Relaxed structures: InBiO4

Biaxial strain was applied to InBiO4 in the (001) plane. Positive strain is tensile. Indices refer to the conventional cell of the ordered crystal (P2/c). The atoms and the rest of the lattice relaxed, so that the only stress is the imposed one.

InBiO4 (P2/c), relaxed in SOGGA11 (VASP):
{"group": "P2/c", "cell": {"a": 5.036, "b": 6.004, "c": 5.448, "beta": 92.89}, "sites": [["Bi", "2e", 0, 0.1616, 0.75], ["In", "2f", 0.5, 0.3378, 0.25], ["O", "4g", 0.2224, 0.1055, 0.4314], ["O", "4g", 0.2672, 0.385, 0.9119]]}

InBiO4 (P2/c), relaxed in LDA (CP2K):
{"group": "P2/c", "cell": {"a": 4.953, "b": 5.826, "c": 5.367, "beta": 91.53}, "sites": [["Bi", "2e", 0, 0.1821, 0.75], ["In", "2f", 0.5, 0.3207, 0.25], ["O", "4g", 0.2329, 0.093, 0.4345], ["O", "4g", 0.2649, 0.4065, 0.9242]]}

InBiO4 (P2/c), -1.5% biaxial strain in the (001) plane, relaxed in r2SCAN (our DFT code):
{"group": "P2/c", "cell": {"a": 4.873, "b": 5.788, "c": 5.467, "beta": 91.73}, "sites": [["Bi", "2e", 0, 0.1733, 0.75], ["In", "2f", 0.5, 0.3281, 0.25], ["O", "4g", 0.2295, 0.0988, 0.4315], ["O", "4g", 0.2655, 0.3977, 0.9196]]}

InBiO4 (P2/c), -1.5% biaxial strain in the (001) plane, relaxed in PBEsol (our DFT code):
{"group": "P2/c", "cell": {"a": 4.884, "b": 5.785, "c": 5.47, "beta": 91.7}, "sites": [["Bi", "2e", 0, 0.1753, 0.75], ["In", "2f", 0.5, 0.326, 0.25], ["O", "4g", 0.2318, 0.0964, 0.433], ["O", "4g", 0.2647, 0.4015, 0.922]]}

InBiO4 (P2/c), -1.5% biaxial strain in the (001) plane, relaxed in HSE06 (our DFT code):
{"group": "P2/c", "cell": {"a": 4.845, "b": 5.787, "c": 5.449, "beta": 91.83}, "sites": [["Bi", "2e", 0, 0.17, 0.75], ["In", "2f", 0.5, 0.3305, 0.25], ["O", "4g", 0.2261, 0.1013, 0.4304], ["O", "4g", 0.2661, 0.3928, 0.9166]]}

InBiO4 (P2/c), -1.5% biaxial strain in the (001) plane, relaxed in LDA (CP2K):
{"group": "P2/c", "cell": {"a": 4.879, "b": 5.739, "c": 5.437, "beta": 91.65}, "sites": [["Bi", "2e", 0, 0.181, 0.75], ["In", "2f", 0.5, 0.3209, 0.25], ["O", "4g", 0.235, 0.0923, 0.4367], ["O", "4g", 0.264, 0.4078, 0.9256]]}

InBiO4 (P2/c), +1.5% biaxial strain in the (001) plane, relaxed in r2SCAN (our DFT code):
{"group": "P2/c", "cell": {"a": 5.021, "b": 5.964, "c": 5.323, "beta": 91.6}, "sites": [["Bi", "2e", 0, 0.1759, 0.75], ["In", "2f", 0.5, 0.3269, 0.25], ["O", "4g", 0.2259, 0.0996, 0.4288], ["O", "4g", 0.2671, 0.3952, 0.9171]]}

InBiO4 (P2/c), +1.5% biaxial strain in the (001) plane, relaxed in PBEsol (our DFT code):
{"group": "P2/c", "cell": {"a": 5.033, "b": 5.961, "c": 5.325, "beta": 91.58}, "sites": [["Bi", "2e", 0, 0.1775, 0.75], ["In", "2f", 0.5, 0.3251, 0.25], ["O", "4g", 0.228, 0.0975, 0.4298], ["O", "4g", 0.2664, 0.3987, 0.9192]]}

InBiO4 (P2/c), +1.5% biaxial strain in the (001) plane, relaxed in HSE06 (our DFT code):
{"group": "P2/c", "cell": {"a": 4.993, "b": 5.963, "c": 5.304, "beta": 91.74}, "sites": [["Bi", "2e", 0, 0.1728, 0.75], ["In", "2f", 0.5, 0.3287, 0.25], ["O", "4g", 0.2227, 0.1015, 0.4283], ["O", "4g", 0.2675, 0.3904, 0.9143]]}

InBiO4 (P2/c), +1.5% biaxial strain in the (001) plane, relaxed in LDA (CP2K):
{"group": "P2/c", "cell": {"a": 5.027, "b": 5.913, "c": 5.297, "beta": 91.44}, "sites": [["Bi", "2e", 0, 0.1833, 0.75], ["In", "2f", 0.5, 0.3204, 0.25], ["O", "4g", 0.2306, 0.094, 0.4323], ["O", "4g", 0.2657, 0.4051, 0.923]]}

InBiO4 (P2/c), +3% biaxial strain in the (001) plane, relaxed in r2SCAN (our DFT code):
{"group": "P2/c", "cell": {"a": 5.095, "b": 6.052, "c": 5.253, "beta": 91.55}, "sites": [["Bi", "2e", 0, 0.1772, 0.75], ["In", "2f", 0.5, 0.3262, 0.25], ["O", "4g", 0.224, 0.1003, 0.4274], ["O", "4g", 0.268, 0.3937, 0.9159]]}

InBiO4 (P2/c), +3% biaxial strain in the (001) plane, relaxed in PBEsol (our DFT code):
{"group": "P2/c", "cell": {"a": 5.107, "b": 6.049, "c": 5.255, "beta": 91.55}, "sites": [["Bi", "2e", 0, 0.1786, 0.75], ["In", "2f", 0.5, 0.3246, 0.25], ["O", "4g", 0.2259, 0.0984, 0.4282], ["O", "4g", 0.2674, 0.397, 0.9179]]}

InBiO4 (P2/c), +3% biaxial strain in the (001) plane, relaxed in SOGGA11 (VASP):
{"group": "P2/c", "cell": {"a": 5.187, "b": 6.185, "c": 5.323, "beta": 93.24}, "sites": [["Bi", "2e", 0, 0.1622, 0.75], ["In", "2f", 0.5, 0.3372, 0.25], ["O", "4g", 0.2186, 0.1055, 0.4305], ["O", "4g", 0.2688, 0.3816, 0.9099]]}

InBiO4 (P2/c), +3% biaxial strain in the (001) plane, relaxed in HSE06 (our DFT code):
{"group": "P2/c", "cell": {"a": 5.066, "b": 6.052, "c": 5.234, "beta": 91.73}, "sites": [["Bi", "2e", 0, 0.1741, 0.75], ["In", "2f", 0.5, 0.3277, 0.25], ["O", "4g", 0.2208, 0.1019, 0.4274], ["O", "4g", 0.2682, 0.3889, 0.9134]]}

InBiO4 (P2/c), +3% biaxial strain in the (001) plane, relaxed in LDA (CP2K):
{"group": "P2/c", "cell": {"a": 5.102, "b": 6.001, "c": 5.229, "beta": 91.36}, "sites": [["Bi", "2e", 0, 0.1842, 0.75], ["In", "2f", 0.5, 0.3203, 0.25], ["O", "4g", 0.2283, 0.0954, 0.4298], ["O", "4g", 0.2669, 0.4032, 0.9214]]}

InBiO4 (P2/c), +3% biaxial strain in the (001) plane, other dimensions held, relaxed in r2SCAN (our DFT code):
{"group": "P2/c", "cell": {"a": 5.095, "b": 6.052, "c": 5.394, "beta": 91.71}, "sites": [["Bi", "2e", 0, 0.1727, 0.75], ["In", "2f", 0.5, 0.3306, 0.25], ["O", "4g", 0.2223, 0.1033, 0.4277], ["O", "4g", 0.2698, 0.3903, 0.9153]]}

InBiO4 (P2/c), +3% biaxial strain in the (001) plane, other dimensions held, relaxed in PBEsol (our DFT code):
{"group": "P2/c", "cell": {"a": 5.107, "b": 6.049, "c": 5.397, "beta": 91.68}, "sites": [["Bi", "2e", 0, 0.1738, 0.75], ["In", "2f", 0.5, 0.3297, 0.25], ["O", "4g", 0.2241, 0.1017, 0.4283], ["O", "4g", 0.2693, 0.3932, 0.9171]]}

InBiO4 (P2/c), +3% biaxial strain in the (001) plane, other dimensions held, relaxed in HSE06 (our DFT code):
{"group": "P2/c", "cell": {"a": 5.066, "b": 6.052, "c": 5.376, "beta": 91.83}, "sites": [["Bi", "2e", 0, 0.1697, 0.75], ["In", "2f", 0.5, 0.3326, 0.25], ["O", "4g", 0.2189, 0.1048, 0.4279], ["O", "4g", 0.2698, 0.3854, 0.913]]}

InBiO4 (P2/c), +3% biaxial strain in the (001) plane, other dimensions held, relaxed in LDA (CP2K):
{"group": "P2/c", "cell": {"a": 5.102, "b": 6.001, "c": 5.367, "beta": 91.58}, "sites": [["Bi", "2e", 0, 0.1792, 0.75], ["In", "2f", 0.5, 0.3252, 0.25], ["O", "4g", 0.2269, 0.0988, 0.4298], ["O", "4g", 0.2689, 0.3996, 0.9203]]}
